Relaxed structures: Cs2AgNbS4

In Cs2AgNbS4, a fraction x of the Ag atoms was replaced by Cu. Every composition used one cell of 16 atoms with 2 of these sites, and the atoms and the lattice relaxed.

Cs2AgNbS4 (Fddd), relaxed in HSE06 (VASP):
{"group": "Fddd", "origin": 2, "cell": {"a": 5.996, "b": 14.439, "c": 25.048}, "sites": [["Ag", "8b", 0.125, 0.125, 0.625], ["Cs", "16g", 0.125, 0.125, 0.3032], ["Nb", "8a", 0.125, 0.125, 0.125], ["S", "32h", 0.0878, 0.2815, 0.4278]]}

Cs2AgNbS4 (Fddd), relaxed in PBEsol (VASP):
{"group": "Fddd", "origin": 2, "cell": {"a": 5.854, "b": 14.063, "c": 24.373}, "sites": [["Ag", "8b", 0.125, 0.125, 0.625], ["Cs", "16g", 0.125, 0.125, 0.3041], ["Nb", "8a", 0.125, 0.125, 0.125], ["S", "32h", 0.0948, 0.2789, 0.4294]]}

Cs2AgNbS4 (Fddd), relaxed in r2SCAN (VASP):
{"group": "Fddd", "origin": 2, "cell": {"a": 5.966, "b": 14.304, "c": 24.874}, "sites": [["Ag", "8b", 0.125, 0.125, 0.625], ["Cs", "16g", 0.125, 0.125, 0.3039], ["Nb", "8a", 0.125, 0.125, 0.125], ["S", "32h", 0.0911, 0.2803, 0.4285]]}

Cs4CuAgNb2S8 (F222), relaxed in PBEsol (VASP):
{"group": "F222", "cell": {"a": 5.695, "b": 14.037, "c": 24.466}, "sites": [["Ag", "4b", 0, 0, 0.5], ["Cs", "8g", 0, 0, 0.1791], ["Cs", "8h", 0.25, 0.25, 0.0726], ["Cu", "4d", 0.25, 0.25, 0.75], ["Nb", "4a", 0, 0, 0], ["Nb", "4c", 0.25, 0.25, 0.25], ["S", "16k", 0.0058, 0.1578, 0.302], ["S", "16k", 0.2217, 0.0969, 0.9453]]}

Cs4CuAgNb2S8 (F222), relaxed in r2SCAN (VASP):
{"group": "F222", "cell": {"a": 5.779, "b": 14.279, "c": 25.001}, "sites": [["Ag", "4b", 0, 0, 0.5], ["Cs", "8g", 0, 0, 0.1787], ["Cs", "8h", 0.25, 0.25, 0.0731], ["Cu", "4d", 0.25, 0.25, 0.75], ["Nb", "4a", 0, 0, 0], ["Nb", "4c", 0.25, 0.25, 0.25], ["S", "16k", 0.0081, 0.1593, 0.301], ["S", "16k", 0.2186, 0.0956, 0.9462]]}

Cs2CuNbS4 (Fddd), relaxed in PBEsol (VASP):
{"group": "Fddd", "origin": 2, "cell": {"a": 5.543, "b": 14.007, "c": 24.526}, "sites": [["Cs", "16g", 0.125, 0.125, 0.3025], ["Cu", "8b", 0.125, 0.125, 0.625], ["Nb", "8a", 0.125, 0.125, 0.125], ["S", "32h", 0.1213, 0.282, 0.4274]]}

Cs2CuNbS4 (Fddd), relaxed in r2SCAN (VASP):
{"group": "Fddd", "origin": 2, "cell": {"a": 5.61, "b": 14.251, "c": 25.075}, "sites": [["Cs", "16g", 0.125, 0.125, 0.3019], ["Cu", "8b", 0.125, 0.125, 0.625], ["Nb", "8a", 0.125, 0.125, 0.125], ["S", "32h", 0.1193, 0.2834, 0.4264]]}
